Crystal record: TaNbO4F2 (P4/mmm)

This crystal was modelled from TaO2F (P4/mmm) by making a 1 + 1 superlattice of Ta and Nb (110) planes.

How was it computed?
Structure relaxed by PBEsol in the program VASP. Also run on that structure: G0W0@PBE (VASP) and r2SCAN (GPAW). Relaxed separately: the machine-learned potential SevenNet-l3i5.

Computing times, on virtual CPUs of a shared server
Method | k-points | One run
PBEsol (VASP) | 6×4×4 | not given
r2SCAN (GPAW) | 6×4×4 | 5.3 min on 4 CPUs
B3LYP (VASP) | 3×3×3 | not given
G0W0@PBE (VASP) | 3×2×2 | not given
SevenNet-l3i5 | n/a | under 1 s on 1 CPU
One run is the wall time to compute the 8-atom cell from scratch, at fixed geometry with those k-points, plus any analysis of its bands, orbitals and charges, which differs between methods.

A machine-learned potential finds that this structure, once disturbed, distorts and gains at least 9 meV per atom. The G0W0@PBE gap is rough, as its k-mesh is coarse.

What does the calculation predict?
Band gap (eV): PBEsol gives 1.19, G0W0@PBE gives 2.47, r2SCAN gives 1.65
Formation energy (eV/atom): PBEsol gives −2.859, SevenNet-l3i5 gives −2.764
Volume per atom (Å³): PBEsol gives 15.12, SevenNet-l3i5 gives 15.72
Bulk modulus (GPa): SevenNet-l3i5 gives 171

In PBEsol the gap is nearly direct in this ordered cell; the valence edge is mainly O p; the conduction edge is mainly Nb d and Ta d.

What is known of its stability?
At 0 K, SevenNet-l3i5 finds it unstable, with imaginary vibration at the zone centre (down to 188i cm⁻¹).

Where are the atoms?
The crystal is tetragonal (P4/mmm). Its primitive cell in extended XYZ format, in Å:
8
Lattice="-4.0676 0 0 0 0 -5.4536 0 -5.4536 0" pbc="T T T"
O 0 -4.093 -4.093
O 0 -1.36 -1.36
O 0 -1.36 -4.093
O 0 -4.093 -1.36
F -2.034 0 0
F -2.034 -2.727 -2.727
Nb 0 0 0
Ta 0 -2.727 -2.727

Ta has 2 F at 2.03 and 4 O at 1.93 Å; Nb has 2 F at 2.03 and 4 O at 1.92 Å.